Relaxed structures: SnSi3C4

Biaxial strain was applied to SnSi3C4 in the (111) plane. Positive strain is tensile. Indices refer to the conventional cell of the ordered crystal (P-43m). The atoms and the rest of the lattice relaxed, so that the only stress is the imposed one.

SnSi3C4 (P-43m), -1% biaxial strain in the (111) plane, relaxed in PBEsol (VASP):
{"group": "R3m", "cell": {"a": 6.333, "c": 7.859}, "sites": [["C", "3a", 0, 0, 0.9811], ["C", "9b", 0.1789, 0.3577, 0.3403], ["Si", "9b", 0.0005, 0.5002, 0.2499], ["Sn", "3a", 0, 0, 0.2482]]}

SnSi3C4 (P-43m), -1% biaxial strain in the (111) plane, relaxed in PBE (GPAW):
{"group": "R3m", "cell": {"a": 6.378, "c": 7.914}, "sites": [["C", "3a", 0, 0, 0.9814], ["C", "9b", 0.1788, 0.3575, 0.3402], ["Si", "9b", 0.0004, 0.5002, 0.2499], ["Sn", "3a", 0, 0, 0.2483]]}

SnSi3C4 (P-43m), -0.5% biaxial strain in the (111) plane, relaxed in PBEsol (VASP):
{"group": "R3m", "cell": {"a": 6.365, "c": 7.846}, "sites": [["C", "3a", 0, 0, 0.9813], ["C", "9b", 0.179, 0.3579, 0.3399], ["Si", "9b", 0.0002, 0.5001, 0.2499], ["Sn", "3a", 0, 0, 0.2491]]}

SnSi3C4 (P-43m), -0.5% biaxial strain in the (111) plane, relaxed in PBE (GPAW):
{"group": "R3m", "cell": {"a": 6.411, "c": 7.902}, "sites": [["C", "3a", 0, 0, 0.9815], ["C", "9b", 0.1788, 0.3577, 0.3398], ["Si", "9b", 0.0002, 0.5001, 0.25], ["Sn", "3a", 0, 0, 0.2492]]}

SnSi3C4 (P-43m), +0.5% biaxial strain in the (111) plane, relaxed in PBEsol (VASP):
{"group": "R3m", "cell": {"a": 6.428, "c": 7.822}, "sites": [["C", "3a", 0, 0, 0.0184], ["C", "9b", 0.0248, 0.5124, 0.9942], ["Si", "9b", 0.0002, 0.5001, 0.7499], ["Sn", "3a", 0, 0, 0.7492]]}

SnSi3C4 (P-43m), +0.5% biaxial strain in the (111) plane, relaxed in PBE (GPAW):
{"group": "R3m", "cell": {"a": 6.475, "c": 7.879}, "sites": [["C", "3a", 0, 0, 0.0182], ["C", "9b", 0.0245, 0.5123, 0.9942], ["Si", "9b", 0.0002, 0.5001, 0.75], ["Sn", "3a", 0, 0, 0.7492]]}

SnSi3C4 (P-43m), +1% biaxial strain in the (111) plane, relaxed in PBEsol (VASP):
{"group": "R3m", "cell": {"a": 6.46, "c": 7.811}, "sites": [["C", "3a", 0, 0, 0.0183], ["C", "9b", 0.0249, 0.5125, 0.9946], ["Si", "9b", 0.0004, 0.5002, 0.7499], ["Sn", "3a", 0, 0, 0.7484]]}

SnSi3C4 (P-43m), +1% biaxial strain in the (111) plane, relaxed in PBE (GPAW):
{"group": "R3m", "cell": {"a": 6.507, "c": 7.868}, "sites": [["C", "3a", 0, 0, 0.0181], ["C", "9b", 0.0246, 0.5123, 0.9946], ["Si", "9b", 0.0004, 0.5002, 0.7499], ["Sn", "3a", 0, 0, 0.7485]]}

SnSi3C4 (P-43m), +1% biaxial strain in the (111) plane, other dimensions held, relaxed in PBEsol (VASP):
{"group": "R3m", "cell": {"a": 6.46, "c": 7.834}, "sites": [["C", "3a", 0, 0, 0.0183], ["C", "9b", 0.0248, 0.5124, 0.9944], ["Si", "9b", 0.0003, 0.5001, 0.7499], ["Sn", "3a", 0, 0, 0.7488]]}

SnSi3C4 (P-43m), +1% biaxial strain in the (111) plane, other dimensions held, relaxed in PBE (GPAW):
{"group": "R3m", "cell": {"a": 6.507, "c": 7.891}, "sites": [["C", "3a", 0, 0, 0.0181], ["C", "9b", 0.0245, 0.5122, 0.9944], ["Si", "9b", 0.0003, 0.5001, 0.7499], ["Sn", "3a", 0, 0, 0.7488]]}
